Pb6Te3Se2S (Pmm2)

This crystal was derived from PbTe (Fm-3m) by making a 3 + 3 superlattice of Te and Se (110) planes, then replacing 33.3% of the Se by S in an ordered pattern.

How was it computed?
Our DFT code relaxed the cell in HSE06, with our DFT code's soft PAW datasets, plane waves to 420 eV, Gaussian smearing of 0.02 eV. A copy was also relaxed with r2SCAN (our DFT code) and the machine-learned potential PET-OMat-S.

Computing times, on virtual CPUs of a shared Intel Xeon server
Method | k-points | One run
HSE06 (our DFT code) | 6×4×2 | 3 min on 4 CPUs
r2SCAN (our DFT code) | 6×4×2 | 3.6 min on 1 CPU
r2SCAN+rVV10 (our DFT code) | 6×4×2 | 85 s on 4 CPUs
HISS (our DFT code) | 5×3×2 | 3.2 min on 2 CPUs
PET-OMat-S | n/a | under 1 s on 1 CPU
One run is the wall time to compute the 12-atom cell from scratch, at fixed geometry with those k-points, plus any analysis of its bands, orbitals and charges, which differs between methods. Semilocal runs correct the energies, forces and stresses of HISS (our DFT code) for a coarse k-mesh, and a single run's time leaves them out.

Spin-orbit coupling is left out of the properties listed below, though the crystal holds Pb and Te. The formation energy's elemental references include the S8 molecule.

Where are the atoms?
The crystal is orthorhombic (Pmm2). Its primitive cell in extended XYZ format, in Å:
12
Lattice="4.4396 0 0 0 6.359 0 0 0 13.4887" pbc="T T T"
S 0 3.179 13.487
Se 0 3.179 4.303
Se 2.22 0 2.178
Te 0 3.179 8.972
Te 2.22 0 6.613
Te 2.22 0 11.26
Pb 0 0 0.136
Pb 0 0 4.34
Pb 0 0 8.989
Pb 2.22 3.179 2.295
Pb 2.22 3.179 6.731
Pb 2.22 3.179 11.628

What does the calculation predict?
Property | HSE06 | r2SCAN | PET-OMat-S
Band gap (eV) | 0.81 | 0.69 | n/a
Formation energy (eV/atom) | −0.505 | −0.570 | −0.466
Volume per atom (Å³) | 31.73 | 31.91 | 32.43

In HSE06 the gap is direct in this ordered cell. Local-orbital LDA in the program CP2K disagrees on the band gap, giving 0.03 eV. PBEsol in our DFT code disagrees on the band gap, giving 0.13 eV.

What is known of its stability?
The polar vibrations of monochalcogenides of Ge, Sn or Pb are sensitive to the pseudopotential, the basis and, with a narrow gap or none, the k-mesh. Under one functional, two programs can differ on them by tens of cm⁻¹, and even on whether the cell is stable, so a difference between methods needn't come from the functional. At 0 K, PBEsol in our DFT code finds it unstable, with imaginary vibration at the zone centre (down to 64i cm⁻¹).